Relaxed structures from a DFT study of interstitial Mg in In2O3 (Ia-3)

They can include metastable forms and reference structures, such as a clean host or a free molecule. Learned potentials proposed many of the starting structures, and made any amorphous part.

A periodic cell (In32MgO48, charge +2), relaxed in r2SCAN:
81
Lattice="0 0 -10.1568 0 10.1568 0 10.1568 0 0" pbc="T T T"
In 5.055 10.154 -10.149
O 6.496 3.728 -9.189
O 1.421 6.407 -9.179
O 8.675 8.748 -9.177
O 3.454 1.332 -9.149
Mg 1.243 1.242 -8.921
O 9.311 1.345 -8.847
O 1.014 3.453 -8.83
O 3.746 4.117 -8.773
O 6.055 6.498 -8.822
O 4.109 8.708 -8.795
O 1.315 9.31 -8.817
O 6.408 0.983 -8.741
O 8.833 5.995 -8.74
In 5.054 2.545 -7.955
In 10.148 7.598 -7.961
In 2.208 5.053 -7.618
In 7.245 5.083 -7.624
In 7.959 10.155 -7.624
In 3.003 10.001 -7.484
In 5.117 7.581 -7.26
In 10.002 2.678 -7.16
O 1.333 1.013 -6.708
O 3.74 6.026 -6.518
O 6.429 9.193 -6.512
O 4.118 1.389 -6.418
O 6.027 3.644 -6.423
O 8.753 4.185 -6.441
O 0.973 6.495 -6.434
O 9.206 8.754 -6.443
O 8.709 1.367 -6.054
O 1.39 3.745 -6.045
O 6.512 6.415 -6.046
O 3.722 8.752 -5.977
In 10.155 0.013 -5.108
In 2.545 2.207 -5.109
In 5.083 5.083 -5.079
In 10.152 5.106 -5.055
In 2.539 7.244 -5.079
In 7.622 7.966 -5.09
In 5.108 10.152 -5.058
In 7.582 2.902 -5.046
O 1.423 8.832 -4.167
O 6.499 1.341 -4.109
O 3.644 3.739 -4.136
O 8.716 6.423 -4.116
O 0.984 1.42 -3.755
O 3.729 0.973 -3.668
O 9.194 3.651 -3.734
O 6.417 4.117 -3.652
O 1.342 6.054 -3.664
O 4.117 6.511 -3.747
O 6.047 8.716 -3.74
O 8.815 9.206 -3.66
In 5.084 2.539 -2.919
In 10.142 7.598 -2.95
In 2.903 5.115 -2.581
In 2.202 10.147 -2.565
In 7.213 10.141 -2.563
In 7.967 5.073 -2.541
In 10.156 2.538 -2.204
In 5.073 7.621 -2.196
O 8.748 0.985 -1.487
O 1.368 4.108 -1.454
O 4.186 3.721 -1.411
O 6.423 6.046 -1.447
O 0.986 8.675 -1.414
O 3.72 9.205 -1.408
O 5.995 1.422 -1.33
O 9.207 6.501 -1.348
O 8.755 3.719 -0.957
O 3.652 6.428 -0.969
O 6.502 8.815 -0.956
O 1.346 1.314 -0.853
In 9.881 9.88 -0.282
In 2.679 3.002 -0.161
In 7.598 2.201 -0.015
In 0.014 5.054 -0.008
In 5.106 5.107 -0.011
In 7.6 7.213 -0.022
In 2.539 7.957 -0.007

A periodic cell (In32MgO48, charge +2), relaxed in r2SCAN:
81
Lattice="0 0 -10.1568 0 10.1568 0 10.1568 0 0" pbc="T T T"
In 10.117 0.017 -10.15
In 0.018 5.083 -10.119
O 3.638 1.36 -9.201
O 6.476 3.756 -9.226
O 1.457 6.42 -9.174
O 8.606 8.79 -9.069
O 9.174 1.458 -8.813
O 0.975 3.663 -8.799
O 6.164 6.624 -8.789
O 4.061 8.747 -8.847
O 1.32 9.227 -8.758
O 6.386 1.015 -8.747
O 3.755 4.153 -8.743
O 8.789 6.166 -8.608
In 5.031 2.555 -7.974
In 0.189 7.652 -7.925
In 7.309 4.887 -7.652
In 2.869 0.034 -7.639
In 7.925 0.189 -7.583
In 2.209 5.043 -7.594
Mg 7.617 7.617 -7.616
In 0.046 2.52 -7.26
In 4.887 7.581 -7.31
O 6.444 9.067 -6.627
O 1.322 0.923 -6.49
O 8.848 4.062 -6.487
O 3.758 6.007 -6.476
O 4.102 1.413 -6.435
O 6.06 3.619 -6.421
O 1.016 6.486 -6.387
O 9.07 8.607 -6.443
O 6.628 6.443 -6.163
O 3.62 8.812 -6.06
O 8.758 1.319 -6.008
O 1.44 3.715 -6.033
In 2.534 2.172 -5.057
In 0.024 5.053 -5.053
In 5.116 5.06 -5.084
In 5.059 10.149 -5.115
In 10.149 10.118 -5.06
In 7.64 2.868 -5.044
In 2.558 7.259 -5.03
In 7.584 7.926 -4.887
O 6.49 1.321 -4.154
O 3.666 3.731 -4.128
O 8.747 6.387 -4.061
O 1.413 8.799 -4.102
O 4.156 6.49 -3.756
O 6.008 8.757 -3.757
O 3.731 0.951 -3.666
O 0.951 1.411 -3.731
O 9.2 3.637 -3.716
O 6.435 4.102 -3.665
O 1.362 6.033 -3.638
O 8.813 9.174 -3.619
In 5.059 2.534 -2.904
In 0.034 7.594 -2.868
In 7.26 0.045 -2.556
In 2.173 0.019 -2.534
In 7.973 5.03 -2.52
In 2.905 5.057 -2.544
In 0.02 2.541 -2.173
In 5.044 7.639 -2.208
O 6.421 6.059 -1.458
O 8.799 0.974 -1.413
O 6.034 1.438 -1.362
O 1.347 4.125 -1.412
O 3.716 9.2 -1.439
O 4.127 3.665 -1.346
O 9.227 6.476 -1.32
O 0.922 8.744 -1.321
O 3.664 6.434 -0.975
O 6.488 8.846 -1.015
O 1.412 1.345 -0.95
O 8.744 3.754 -0.923
In 7.651 7.307 -0.189
In 5.054 0.022 -0.023
In 7.594 2.208 -0.034
In 2.544 2.904 -0.02
In 5.084 5.115 -0.017
In 2.521 7.974 -0.047

A periodic cell (In64MgO96, charge +2), relaxed in r2SCAN:
161
Lattice="-10.1568 -10.1568 0 -10.1568 0 -10.1568 0 -10.1568 -10.1568" pbc="T T T"
O -11.641 -11.559 -19.334
Mg -19.067 -19.068 -19.068
O -14.269 -13.82 -18.967
O -16.574 -16.202 -18.924
In -13.043 -15.248 -17.768
In -12.349 -10.158 -17.776
In -15.238 -12.698 -17.435
In -10.311 -7.485 -17.313
O -8.822 -9.15 -16.86
O -16.575 -14.285 -16.668
O -13.887 -11.124 -16.668
O -16.202 -18.924 -16.574
O -14.285 -16.668 -16.575
O -11.115 -11.559 -16.601
O -18.924 -16.575 -16.202
O -13.813 -13.893 -16.211
O -11.605 -8.79 -16.207
In -10.158 -10.152 -15.266
In -7.613 -7.954 -15.261
In -12.698 -17.435 -15.238
In -15.228 -15.228 -15.228
In -17.768 -13.044 -15.248
In -12.704 -12.353 -15.239
O -13.82 -18.966 -14.268
O -16.668 -16.575 -14.285
O -11.586 -13.894 -14.277
O -8.739 -11.49 -14.31
O -13.818 -8.831 -14.268
O -9.189 -8.732 -13.964
O -11.123 -16.668 -13.888
O -16.211 -13.813 -13.893
O -14.277 -11.586 -13.894
O -11.131 -6.511 -13.905
O -13.893 -16.211 -13.813
O -18.966 -14.269 -13.82
O -8.832 -14.268 -13.818
O -11.506 -11.117 -13.834
O -6.427 -9.188 -13.828
In -10.173 -12.691 -13.053
In -15.248 -17.768 -13.044
In -17.435 -15.239 -12.698
In -12.353 -15.239 -12.704
In -13.054 -10.173 -12.691
In -7.963 -10.168 -12.719
In -2.939 -10.169 -12.73
In -12.359 -5.091 -12.696
In -15.239 -12.704 -12.354
In -5.09 -12.696 -12.359
In -10.166 -7.63 -12.372
In -10.157 -17.777 -12.35
O -11.559 -19.334 -11.641
O -8.79 -16.207 -11.605
O -13.893 -14.277 -11.586
O -19.334 -11.641 -11.559
O -16.601 -11.116 -11.559
O -6.424 -11.136 -11.594
O -11.518 -9.191 -11.591
O -8.827 -6.053 -11.595
O -11.117 -13.834 -11.506
O -9.191 -11.59 -11.518
O -14.311 -8.739 -11.49
O -4.124 -8.735 -11.501
O -6.059 -6.504 -11.508
O -11.128 -3.643 -11.503
O -8.747 -8.827 -11.159
O -11.558 -16.602 -11.116
O -16.667 -13.888 -11.124
O -6.511 -13.905 -11.132
O -13.834 -11.506 -11.117
O -3.643 -11.503 -11.128
O -11.594 -6.424 -11.135
In -7.484 -17.313 -10.311
In -10.152 -15.266 -10.158
In -12.691 -13.054 -10.173
In -7.629 -12.372 -10.166
In -17.776 -12.35 -10.158
In -15.266 -10.159 -10.152
In -10.17 -10.171 -10.17
In -5.083 -10.168 -10.162
In -12.719 -7.963 -10.167
In -2.548 -7.961 -10.167
In -7.627 -7.289 -10.172
In -10.162 -5.083 -10.168
In -5.087 -5.088 -10.171
In -12.73 -2.94 -10.169
O -8.732 -13.964 -9.188
O -11.591 -11.518 -9.191
O -6.503 -8.828 -9.195
O -13.828 -6.427 -9.188
O -3.654 -6.431 -9.197
O -8.749 -3.693 -9.181
O -16.861 -8.823 -9.149
O -9.149 -16.861 -8.823
O -14.268 -13.818 -8.832
O -16.207 -11.605 -8.79
O -6.052 -11.595 -8.828
O -0.83 -8.813 -8.839
O -11.159 -8.748 -8.827
O -9.195 -6.503 -8.828
O -8.839 -0.83 -8.813
O -11.49 -14.311 -8.739
O -8.827 -11.159 -8.747
O -13.964 -9.189 -8.732
O -3.693 -9.181 -8.749
O -6.427 -6.055 -8.747
O -11.501 -4.124 -8.735
In -10.167 -12.719 -7.963
In -15.261 -7.613 -7.953
In -5.091 -7.627 -7.969
In -10.167 -2.548 -7.962
In -7.953 -15.261 -7.613
In -12.372 -10.166 -7.629
In -7.289 -10.172 -7.627
In -7.969 -5.091 -7.628
In -2.918 -5.074 -7.637
In -17.312 -10.312 -7.485
In -10.172 -7.627 -7.29
In -5.05 -2.586 -7.263
O -13.905 -11.132 -6.511
O -8.828 -9.196 -6.503
O -11.508 -6.06 -6.504
O -6.431 -4.124 -6.514
O -9.188 -13.829 -6.427
O -11.135 -11.594 -6.424
O -6.054 -8.747 -6.427
O -4.123 -6.514 -6.431
O -1.404 -5.972 -6.448
O -9.197 -3.654 -6.431
O -6.503 -11.509 -6.059
O -11.595 -8.828 -6.053
O -8.747 -6.428 -6.055
O -3.654 -3.754 -6.046
O -6.448 -1.405 -5.972
In -12.696 -12.359 -5.091
In -10.168 -10.162 -5.083
In -5.088 -10.171 -5.087
In -7.628 -7.97 -5.091
In -10.171 -5.087 -5.088
In -5.091 -5.091 -5.09
In -0.001 -5.054 -5.052
In -7.637 -2.918 -5.074
In -5.052 -0.002 -5.053
In -2.585 -7.263 -5.05
O -8.735 -11.501 -4.124
O -6.514 -6.431 -4.123
O -1.446 -3.747 -4.11
O -6.047 -3.655 -3.754
O -6.431 -9.197 -3.653
O -9.182 -8.749 -3.693
O -3.754 -6.047 -3.654
O -4.11 -1.446 -3.747
O -11.503 -11.128 -3.643
In -10.168 -12.73 -2.939
In -5.074 -7.637 -2.918
In -7.263 -5.05 -2.586
In -7.961 -10.168 -2.548
O -5.971 -6.448 -1.404
O -3.747 -4.11 -1.446
O -8.812 -8.839 -0.83
In -0.275 -0.275 -0.275
In -5.053 -5.052 -0.002

A periodic cell (In32MgO48, charge +2), relaxed in HSE06:
81
Lattice="0 0 -10.1568 0 10.1568 0 10.1568 0 0" pbc="T T T"
O 3.462 1.341 -9.153
O 6.494 3.726 -9.189
O 1.417 6.407 -9.179
O 8.68 8.746 -9.183
Mg 1.247 1.246 -8.916
O 9.309 1.341 -8.842
O 1.01 3.462 -8.821
O 3.747 4.12 -8.774
O 6.059 6.495 -8.82
O 4.113 8.717 -8.794
O 1.321 9.308 -8.82
O 6.408 0.984 -8.746
O 8.829 6.003 -8.741
In 5.055 2.546 -7.955
In 10.15 7.599 -7.964
In 7.964 0.002 -7.626
In 2.208 5.054 -7.616
In 7.248 5.08 -7.625
In 3.007 10.016 -7.495
In 5.116 7.581 -7.263
In 10.017 2.667 -7.156
O 1.342 1.009 -6.7
O 3.737 6.031 -6.515
O 6.434 9.19 -6.51
O 4.121 1.388 -6.416
O 6.032 3.647 -6.426
O 8.758 4.173 -6.444
O 0.974 6.493 -6.437
O 9.2 8.754 -6.448
O 8.718 1.368 -6.051
O 6.508 6.416 -6.051
O 1.39 3.746 -6.042
O 3.719 8.758 -5.989
In 0 0.005 -5.108
In 2.547 2.207 -5.108
In 5.08 5.08 -5.083
In 10.153 5.104 -5.055
In 2.538 7.247 -5.083
In 7.621 7.963 -5.089
In 5.109 10.152 -5.058
In 7.581 2.9 -5.047
O 1.422 8.828 -4.159
O 6.495 1.342 -4.104
O 3.648 3.737 -4.131
O 8.72 6.421 -4.116
O 0.984 1.416 -3.755
O 3.726 0.973 -3.67
O 9.19 3.652 -3.73
O 6.417 4.111 -3.656
O 1.342 6.059 -3.668
O 4.112 6.506 -3.746
O 6.047 8.72 -3.741
O 8.813 9.199 -3.669
In 5.08 2.536 -2.915
In 10.138 7.596 -2.947
In 2.9 5.115 -2.582
In 2.199 10.15 -2.563
In 7.216 10.137 -2.566
In 7.964 5.073 -2.542
In 0.003 2.536 -2.199
In 5.074 7.62 -2.199
O 8.746 0.979 -1.482
O 4.175 3.719 -1.405
O 1.369 4.112 -1.445
O 6.422 6.046 -1.443
O 9.2 6.493 -1.35
O 0.98 8.68 -1.416
O 3.715 9.199 -1.408
O 6.004 1.421 -1.334
O 8.755 3.714 -0.963
O 3.653 6.433 -0.973
O 6.494 8.812 -0.963
O 1.342 1.32 -0.854
In 9.886 9.885 -0.277
In 2.669 3.006 -0.147
In 5.055 -0.001 -0.001
In 7.6 2.199 -0.013
In 0.006 5.054 -0.006
In 5.106 5.108 -0.01
In 7.597 7.215 -0.025
In 2.537 7.963 -0.003

A periodic cell (In32MgO48, charge +1, net moment 1 μB), relaxed in HSE06:
81
Lattice="0 0 -10.1568 0 10.1568 0 10.1568 0 0" pbc="T T T"
O 3.459 1.337 -9.152
O 6.494 3.729 -9.19
O 1.419 6.406 -9.177
O 8.676 8.746 -9.179
Mg 1.243 1.242 -8.921
O 9.307 1.34 -8.843
O 1.012 3.459 -8.825
O 3.748 4.12 -8.773
O 6.059 6.495 -8.821
O 4.114 8.716 -8.794
O 1.32 9.306 -8.822
O 6.407 0.985 -8.744
O 8.829 6.004 -8.741
In 5.056 2.546 -7.956
In 10.151 7.599 -7.962
In 7.963 0.002 -7.624
In 2.207 5.055 -7.616
In 7.249 5.079 -7.627
In 3.006 10.012 -7.491
In 5.115 7.581 -7.263
In 10.013 2.671 -7.157
O 1.339 1.011 -6.703
O 3.738 6.031 -6.514
O 6.432 9.19 -6.508
O 4.121 1.389 -6.415
O 6.032 3.649 -6.426
O 8.757 4.176 -6.442
O 0.973 6.493 -6.434
O 9.199 8.753 -6.446
O 6.507 6.416 -6.052
O 8.717 1.368 -6.049
O 1.39 3.747 -6.042
O 3.721 8.756 -5.986
In 0.002 0.005 -5.108
In 2.546 2.207 -5.107
In 5.08 5.079 -5.083
In 10.153 5.105 -5.054
In 2.536 7.248 -5.083
In 7.622 7.964 -5.09
In 5.109 10.152 -5.057
In 7.582 2.899 -5.048
O 1.422 8.829 -4.159
O 6.496 1.342 -4.104
O 3.649 3.737 -4.131
O 8.719 6.421 -4.115
O 0.985 1.418 -3.756
O 3.729 0.973 -3.67
O 9.191 3.654 -3.731
O 6.417 4.111 -3.656
O 1.342 6.059 -3.667
O 4.112 6.506 -3.746
O 6.048 8.719 -3.741
O 8.814 9.198 -3.668
In 5.08 2.535 -2.914
In 10.138 7.596 -2.945
In 2.9 5.115 -2.581
In 7.217 10.138 -2.566
In 2.201 10.151 -2.563
In 7.965 5.072 -2.541
In 0.003 2.538 -2.2
In 5.073 7.621 -2.198
O 8.746 0.983 -1.486
O 4.177 3.72 -1.406
O 1.369 4.113 -1.446
O 6.422 6.048 -1.444
O 0.983 8.676 -1.417
O 3.717 9.198 -1.41
O 6.004 1.421 -1.334
O 9.199 6.494 -1.349
O 8.753 3.716 -0.964
O 3.655 6.431 -0.972
O 6.495 8.813 -0.964
O 1.341 1.319 -0.856
In 9.88 9.88 -0.283
In 2.672 3.005 -0.15
In 5.055 0.001 -0.001
In 7.6 2.2 -0.012
In 0.006 5.054 -0.005
In 5.106 5.108 -0.01
In 7.597 7.217 -0.025
In 2.539 7.962 -0.003

A periodic cell (In32MgO48, charge +2), relaxed in DD-RSH-CAM:
81
Lattice="0 0 -10.1568 0 10.1568 0 10.1568 0 0" pbc="T T T"
O 3.468 1.349 -9.154
O 6.489 3.722 -9.187
O 1.409 6.412 -9.178
O 8.691 8.743 -9.189
Mg 1.248 1.247 -8.915
O 6.413 0.984 -8.755
O 9.312 1.339 -8.834
O 1.009 3.467 -8.813
O 3.744 4.12 -8.776
O 6.061 6.485 -8.816
O 4.111 8.724 -8.791
O 1.329 9.311 -8.823
O 8.823 6.005 -8.748
In 5.059 2.547 -7.955
In 10.146 7.597 -7.964
In 2.208 5.058 -7.615
In 7.249 5.078 -7.623
In 7.967 10.155 -7.627
In 3.016 10.025 -7.5
In 5.116 7.581 -7.263
In 10.026 2.662 -7.148
O 1.351 1.008 -6.695
O 3.734 6.034 -6.508
O 9.197 8.758 -6.452
O 6.438 9.187 -6.504
O 4.121 1.386 -6.419
O 6.035 3.654 -6.43
O 8.76 4.162 -6.443
O 0.976 6.488 -6.44
O 8.725 1.371 -6.052
O 6.5 6.42 -6.055
O 1.387 3.743 -6.042
O 3.721 8.759 -5.999
In 10.154 0 -5.105
In 2.548 2.207 -5.104
In 5.08 5.08 -5.083
In 10.152 5.103 -5.057
In 2.54 7.248 -5.084
In 7.619 7.962 -5.088
In 5.107 10.151 -5.059
In 7.581 2.9 -5.048
O 1.415 8.823 -4.157
O 6.486 1.347 -4.102
O 3.655 3.733 -4.128
O 8.729 6.424 -4.115
O 3.723 0.975 -3.674
O 0.985 1.408 -3.75
O 9.188 3.658 -3.725
O 6.42 4.107 -3.663
O 1.347 6.06 -3.678
O 4.108 6.499 -3.743
O 6.048 8.728 -3.737
O 8.808 9.191 -3.674
In 5.079 2.539 -2.914
In 10.14 7.594 -2.947
In 2.9 5.115 -2.582
In 2.199 10.146 -2.565
In 7.216 10.139 -2.569
In 7.963 5.074 -2.545
In -0.001 2.536 -2.196
In 5.074 7.618 -2.2
O 8.744 0.973 -1.471
O 4.164 3.721 -1.404
O 1.371 4.11 -1.438
O 6.425 6.047 -1.434
O 9.192 6.488 -1.355
O 0.974 8.691 -1.419
O 3.711 9.196 -1.404
O 6.006 1.414 -1.339
O 8.759 3.711 -0.966
O 3.659 6.437 -0.975
O 6.489 8.807 -0.971
O 1.34 1.328 -0.851
In 9.894 9.893 -0.269
In 2.663 3.015 -0.138
In 7.597 2.198 -0.017
In 0.001 5.057 -0.009
In 5.104 5.107 -0.011
In 7.594 7.215 -0.023
In 2.536 7.966 -0.007
In 5.057 10.153 -0.005

A periodic cell (In32MgO48, charge +1, net moment 1 μB), relaxed in DD-RSH-CAM:
81
Lattice="0 0 -10.1568 0 10.1568 0 10.1568 0 0" pbc="T T T"
O 3.463 1.346 -9.15
O 6.488 3.725 -9.189
O 1.41 6.411 -9.178
O 8.688 8.742 -9.186
Mg 1.245 1.243 -8.92
O 6.412 0.985 -8.753
O 9.314 1.334 -8.835
O 1.013 3.463 -8.816
O 3.745 4.122 -8.776
O 6.062 6.487 -8.817
O 4.114 8.726 -8.792
O 1.328 9.312 -8.828
O 8.823 6.007 -8.748
In 5.061 2.549 -7.956
In 10.149 7.597 -7.963
In 7.966 -0.001 -7.625
In 2.207 5.06 -7.614
In 7.251 5.077 -7.625
In 3.014 10.022 -7.497
In 5.114 7.581 -7.264
In 10.023 2.665 -7.149
O 1.347 1.012 -6.699
O 3.734 6.035 -6.506
O 9.195 8.756 -6.451
O 6.437 9.186 -6.503
O 4.123 1.386 -6.418
O 6.036 3.656 -6.429
O 8.759 4.165 -6.441
O 0.974 6.487 -6.437
O 6.499 6.42 -6.055
O 8.726 1.37 -6.049
O 1.387 3.744 -6.04
O 3.722 8.758 -5.997
In 2.549 2.207 -5.102
In 5.079 5.079 -5.084
In 10.152 5.105 -5.055
In 2.538 7.25 -5.085
In 7.62 7.963 -5.089
In 0 10.155 -5.106
In 5.108 10.151 -5.058
In 7.582 2.898 -5.049
O 1.415 8.822 -4.155
O 6.487 1.346 -4.101
O 3.657 3.733 -4.127
O 8.727 6.424 -4.115
O 0.985 1.409 -3.751
O 3.725 0.973 -3.675
O 9.187 3.66 -3.726
O 6.421 4.107 -3.664
O 1.347 6.062 -3.676
O 4.108 6.498 -3.742
O 6.048 8.727 -3.738
O 8.808 9.192 -3.676
In 5.078 2.537 -2.912
In 10.138 7.595 -2.945
In 2.899 5.113 -2.581
In 2.2 10.148 -2.565
In 7.218 10.137 -2.567
In 7.963 5.074 -2.543
In 0 2.537 -2.197
In 5.074 7.619 -2.2
O 8.743 0.977 -1.475
O 4.166 3.722 -1.404
O 1.371 4.113 -1.437
O 6.425 6.047 -1.436
O 9.193 6.486 -1.355
O 0.977 8.687 -1.42
O 3.712 9.194 -1.406
O 6.007 1.414 -1.34
O 8.757 3.711 -0.968
O 3.66 6.436 -0.976
O 6.487 8.807 -0.97
O 1.335 1.327 -0.85
In 9.889 9.888 -0.274
In 2.666 3.013 -0.141
In 7.598 2.199 -0.015
In 5.106 5.107 -0.011
In 10.156 5.056 -0.007
In 7.596 7.217 -0.025
In 2.538 7.965 -0.006
In 5.056 10.155 -0.007
